Relaxed structures: Li2TaNbO6

In Li2TaNbO6, every Ta atom was replaced by V or Bi. Each began in the structure of Li2TaNbO6, and the atoms and the lattice relaxed within its symmetry.

Li2VNbO6 (R-3), unstable to distortion according to a learned potential, relaxed in PBE (Quantum ESPRESSO):
{"group": "R-3", "cell": {"a": 5.075, "c": 13.569}, "sites": [["Li", "6c", 0, 0, 0.2827], ["Nb", "3b", 0, 0, 0.5], ["O", "18f", 0.0052, 0.3894, 0.7455], ["V", "3a", 0, 0, 0]]}

Li2VNbO6 (R-3), held on the lattice of Li2TaNbO6, relaxed in PBE (Quantum ESPRESSO):
{"group": "R-3", "cell": {"a": 5.208, "c": 13.851}, "sites": [["Li", "6c", 0, 0, 0.284], ["Nb", "3b", 0, 0, 0.5], ["O", "18f", 0.0037, 0.4036, 0.7452], ["V", "3a", 0, 0, 0]]}
